Relaxed structures: Ge2Sb2Se5

Biaxial strain was applied to Ge2Sb2Se5 in the (010) plane. Positive strain is tensile. Indices refer to the conventional cell of the ordered crystal (Cm). On the tetragonal axes of the simpler crystal in which Ge and Sb aren't told apart, (010) is of the type {001}. The atoms and the rest of the lattice relaxed, so that the only stress is the imposed one.

Ge2Sb2Se5 (Cm), relaxed in PBEsol (VASP):
{"group": "Cm", "cell": {"a": 12.593, "b": 5.642, "c": 8.902, "beta": 134.28}, "sites": [["Ge", "2a", 0.0878, 0, 0.3695], ["Ge", "2a", 0.4875, 0, 0.9806], ["Sb", "2a", 0.1829, 0.5, 0.7887], ["Sb", "2a", 0.3098, 0, 0.2123], ["Se", "2a", 0.0054, 0, 0.0124], ["Se", "2a", 0.1015, 0.5, 0.4002], ["Se", "2a", 0.2135, 0, 0.8123], ["Se", "2a", 0.3092, 0.5, 0.2105], ["Se", "2a", 0.4024, 0, 0.6134]]}

Ge2Sb2Se5 (Cm), relaxed in optB88-vdW (CP2K):
{"group": "Cm", "cell": {"a": 12.904, "b": 5.819, "c": 9.132, "beta": 133.08}, "sites": [["Ge", "2a", 0.0756, 0, 0.3551], ["Ge", "2a", 0.4861, 0, 0.9716], ["Sb", "2a", 0.1756, 0.5, 0.7788], ["Sb", "2a", 0.3076, 0, 0.2034], ["Se", "2a", 0.0103, 0, 0.0175], ["Se", "2a", 0.1023, 0.5, 0.4081], ["Se", "2a", 0.2197, 0, 0.8236], ["Se", "2a", 0.3129, 0.5, 0.2179], ["Se", "2a", 0.4099, 0, 0.624]]}

Ge2Sb2Se5 (Cm), -0.8% biaxial strain in the (010) plane, relaxed in r2SCAN (VASP):
{"group": "Cm", "cell": {"a": 12.61, "b": 5.709, "c": 8.902, "beta": 132.5}, "sites": [["Ge", "2a", 0.0728, 0, 0.3557], ["Ge", "2a", 0.4868, 0, 0.9724], ["Sb", "2a", 0.1758, 0.5, 0.774], ["Sb", "2a", 0.3048, 0, 0.2034], ["Se", "2a", 0.0115, 0, 0.0196], ["Se", "2a", 0.1, 0.5, 0.4051], ["Se", "2a", 0.2221, 0, 0.8255], ["Se", "2a", 0.3138, 0.5, 0.2181], ["Se", "2a", 0.4124, 0, 0.6263]]}

Ge2Sb2Se5 (Cm), -0.8% biaxial strain in the (010) plane, relaxed in PBEsol (VASP):
{"group": "Cm", "cell": {"a": 12.489, "b": 5.648, "c": 8.831, "beta": 134.25}, "sites": [["Ge", "2a", 0.0899, 0, 0.3717], ["Ge", "2a", 0.4877, 0, 0.9813], ["Sb", "2a", 0.1848, 0.5, 0.7908], ["Sb", "2a", 0.3102, 0, 0.2121], ["Se", "2a", 0.0039, 0, 0.0091], ["Se", "2a", 0.1038, 0.5, 0.4007], ["Se", "2a", 0.2101, 0, 0.8089], ["Se", "2a", 0.3091, 0.5, 0.2133], ["Se", "2a", 0.4007, 0, 0.6121]]}

Ge2Sb2Se5 (Cm), -0.8% biaxial strain in the (010) plane, relaxed in optB88-vdW (CP2K):
{"group": "Cm", "cell": {"a": 12.799, "b": 5.824, "c": 9.058, "beta": 133.08}, "sites": [["Ge", "2a", 0.077, 0, 0.3567], ["Ge", "2a", 0.4858, 0, 0.9724], ["Sb", "2a", 0.1771, 0.5, 0.78], ["Sb", "2a", 0.3078, 0, 0.2041], ["Se", "2a", 0.0088, 0, 0.0145], ["Se", "2a", 0.1047, 0.5, 0.4084], ["Se", "2a", 0.217, 0, 0.8206], ["Se", "2a", 0.3132, 0.5, 0.2208], ["Se", "2a", 0.4085, 0, 0.6225]]}

Ge2Sb2Se5 (Cm), +0.8% biaxial strain in the (010) plane, relaxed in r2SCAN (VASP):
{"group": "Cm", "cell": {"a": 12.813, "b": 5.701, "c": 9.046, "beta": 132.5}, "sites": [["Ge", "2a", 0.0694, 0, 0.3509], ["Ge", "2a", 0.4873, 0, 0.971], ["Sb", "2a", 0.1738, 0.5, 0.7733], ["Sb", "2a", 0.3061, 0, 0.2029], ["Se", "2a", 0.0137, 0, 0.0245], ["Se", "2a", 0.095, 0.5, 0.4045], ["Se", "2a", 0.2269, 0, 0.8317], ["Se", "2a", 0.3122, 0.5, 0.2111], ["Se", "2a", 0.4156, 0, 0.6302]]}

Ge2Sb2Se5 (Cm), +0.8% biaxial strain in the (010) plane, relaxed in PBEsol (VASP):
{"group": "Cm", "cell": {"a": 12.69, "b": 5.637, "c": 8.973, "beta": 134.25}, "sites": [["Ge", "2a", 0.0856, 0, 0.3672], ["Ge", "2a", 0.4871, 0, 0.9791], ["Sb", "2a", 0.1812, 0.5, 0.7866], ["Sb", "2a", 0.3096, 0, 0.2125], ["Se", "2a", 0.0071, 0, 0.0159], ["Se", "2a", 0.0995, 0.5, 0.4001], ["Se", "2a", 0.2167, 0, 0.816], ["Se", "2a", 0.309, 0.5, 0.2077], ["Se", "2a", 0.4041, 0, 0.6149]]}

Ge2Sb2Se5 (Cm), +0.8% biaxial strain in the (010) plane, relaxed in optB88-vdW (CP2K):
{"group": "Cm", "cell": {"a": 13.006, "b": 5.813, "c": 9.204, "beta": 133.08}, "sites": [["Ge", "2a", 0.0744, 0, 0.3533], ["Ge", "2a", 0.4865, 0, 0.9709], ["Sb", "2a", 0.1744, 0.5, 0.7781], ["Sb", "2a", 0.3079, 0, 0.2029], ["Se", "2a", 0.0114, 0, 0.0202], ["Se", "2a", 0.1, 0.5, 0.4079], ["Se", "2a", 0.2223, 0, 0.8267], ["Se", "2a", 0.3121, 0.5, 0.2144], ["Se", "2a", 0.4112, 0, 0.6257]]}

Ge2Sb2Se5 (Cm), +1.6% biaxial strain in the (010) plane, relaxed in r2SCAN (VASP):
{"group": "Cm", "cell": {"a": 12.915, "b": 5.698, "c": 9.118, "beta": 132.5}, "sites": [["Ge", "2a", 0.0677, 0, 0.3479], ["Ge", "2a", 0.4877, 0, 0.9708], ["Sb", "2a", 0.173, 0.5, 0.7739], ["Sb", "2a", 0.3072, 0, 0.2023], ["Se", "2a", 0.0144, 0, 0.0267], ["Se", "2a", 0.0924, 0.5, 0.404], ["Se", "2a", 0.2292, 0, 0.8349], ["Se", "2a", 0.311, 0.5, 0.2069], ["Se", "2a", 0.4174, 0, 0.6328]]}

Ge2Sb2Se5 (Cm), +1.6% biaxial strain in the (010) plane, relaxed in PBEsol (VASP):
{"group": "Cm", "cell": {"a": 12.791, "b": 5.633, "c": 9.045, "beta": 134.25}, "sites": [["Ge", "2a", 0.0834, 0, 0.3648], ["Ge", "2a", 0.4864, 0, 0.9779], ["Sb", "2a", 0.1801, 0.5, 0.7854], ["Sb", "2a", 0.31, 0, 0.2138], ["Se", "2a", 0.0087, 0, 0.0192], ["Se", "2a", 0.0971, 0.5, 0.3993], ["Se", "2a", 0.2198, 0, 0.8194], ["Se", "2a", 0.3086, 0.5, 0.2042], ["Se", "2a", 0.406, 0, 0.616]]}

Ge2Sb2Se5 (Cm), +1.6% biaxial strain in the (010) plane, relaxed in optB88-vdW (CP2K):
{"group": "Cm", "cell": {"a": 13.109, "b": 5.808, "c": 9.278, "beta": 133.08}, "sites": [["Ge", "2a", 0.0729, 0, 0.3512], ["Ge", "2a", 0.4868, 0, 0.9702], ["Sb", "2a", 0.1734, 0.5, 0.7778], ["Sb", "2a", 0.3086, 0, 0.2026], ["Se", "2a", 0.0124, 0, 0.0228], ["Se", "2a", 0.0974, 0.5, 0.4074], ["Se", "2a", 0.2248, 0, 0.8298], ["Se", "2a", 0.3111, 0.5, 0.2106], ["Se", "2a", 0.4127, 0, 0.6276]]}

Ge2Sb2Se5 (Cm), +1.6% biaxial strain in the (010) plane, other dimensions held, relaxed in r2SCAN (VASP):
{"group": "Cm", "cell": {"a": 12.915, "b": 5.705, "c": 9.118, "beta": 132.5}, "sites": [["Ge", "2a", 0.0676, 0, 0.3477], ["Ge", "2a", 0.4877, 0, 0.9708], ["Sb", "2a", 0.1731, 0.5, 0.7741], ["Sb", "2a", 0.3073, 0, 0.2021], ["Se", "2a", 0.0143, 0, 0.0266], ["Se", "2a", 0.0923, 0.5, 0.4039], ["Se", "2a", 0.2292, 0, 0.8349], ["Se", "2a", 0.311, 0.5, 0.2069], ["Se", "2a", 0.4175, 0, 0.633]]}

Ge2Sb2Se5 (Cm), +1.6% biaxial strain in the (010) plane, other dimensions held, relaxed in PBEsol (VASP):
{"group": "Cm", "cell": {"a": 12.791, "b": 5.642, "c": 9.045, "beta": 134.25}, "sites": [["Ge", "2a", 0.0833, 0, 0.3646], ["Ge", "2a", 0.4863, 0, 0.9779], ["Sb", "2a", 0.1803, 0.5, 0.7856], ["Sb", "2a", 0.3101, 0, 0.2136], ["Se", "2a", 0.0086, 0, 0.0191], ["Se", "2a", 0.097, 0.5, 0.3994], ["Se", "2a", 0.2197, 0, 0.8194], ["Se", "2a", 0.3087, 0.5, 0.2043], ["Se", "2a", 0.4061, 0, 0.6161]]}

Ge2Sb2Se5 (Cm), +1.6% biaxial strain in the (010) plane, other dimensions held, relaxed in optB88-vdW (CP2K):
{"group": "Cm", "cell": {"a": 13.109, "b": 5.819, "c": 9.278, "beta": 133.08}, "sites": [["Ge", "2a", 0.0728, 0, 0.351], ["Ge", "2a", 0.4868, 0, 0.9703], ["Sb", "2a", 0.1736, 0.5, 0.778], ["Sb", "2a", 0.3086, 0, 0.2024], ["Se", "2a", 0.0122, 0, 0.0226], ["Se", "2a", 0.0973, 0.5, 0.4073], ["Se", "2a", 0.2247, 0, 0.8298], ["Se", "2a", 0.3111, 0.5, 0.2106], ["Se", "2a", 0.4129, 0, 0.6279]]}
